Orthorhombic V5P6 from first principles

This crystal was built from V5B6 (Cmmm) by replacing B by P.

r2SCAN: meta-GGA DFT (VASP), gave the structure
PBEsol: plane-wave DFT (VASP), relaxed for itself
PET-OMat-S: machine-learned potential, relaxed for itself
SOGGA: plane-wave DFT (VASP), at the r2SCAN geometry

Computing times, on virtual CPUs of a shared Intel Xeon server
Method | k-points | One run
r2SCAN (VASP) | 10×10×10 | not given
r2SCAN (GPAW) | 10×10×10 | 57 min on 8 CPUs
PBEsol (VASP) | 10×10×10 | not given
SOGGA (VASP) | 10×10×10 | not given
PET-OMat-S | n/a | under 1 s on 1 CPU
One run is the wall time to compute the 11-atom cell from scratch, at fixed geometry with those k-points, plus any analysis of its bands, orbitals and charges, which differs between methods.

The cell's proportions changed by 37% as it relaxed. A machine-learned potential finds that this structure, once disturbed, distorts and gains at least 187 meV per atom. r2SCAN tends to overstate a metal's moments. The formation energy's elemental references include orthorhombic P. SOGGA is a GGA for solids, which keeps the gradient expansion to second order. The density of states is a broadened average over interpolated bands, and can be 20% or more from the value at the Fermi level itself. The spins were started parallel, and another order may lie lower.

data_V5P6
_symmetry_space_group_name_H-M 'Cmmm'
_symmetry_Int_Tables_number 65
_cell_length_a 4.183
_cell_length_b 22.166
_cell_length_c 3.138
_cell_angle_alpha 90
_cell_angle_beta 90
_cell_angle_gamma 90
loop_
_atom_site_label
_atom_site_fract_x
_atom_site_fract_y
_atom_site_fract_z
P1 0 0.2814 0
P2 0 0.0973 0.5
P3 0 0.4551 0.5
V1 0 0 0
V2 0 0.3843 0
V3 0 0.2014 0.5

At 0 K, PET-OMat-S finds it unstable, with imaginary vibration at the zone centre (down to 186i cm⁻¹).

Formation energy (eV/atom): r2SCAN gives −0.317, PBEsol gives −0.393, PET-OMat-S gives −0.295
Spin moment per atom (μB): r2SCAN gives 0.12, PBEsol gives 0.08, SOGGA gives 0.09
Volume per atom (Å³): r2SCAN gives 13.23, PBEsol gives 12.80, PET-OMat-S gives 13.18
Density of states within 0.4 eV of E_F (states/eV per atom): r2SCAN gives 0.50, PBEsol gives 0.60, SOGGA gives 0.61

It has no band gap in r2SCAN, and the states at the Fermi level are mainly V d.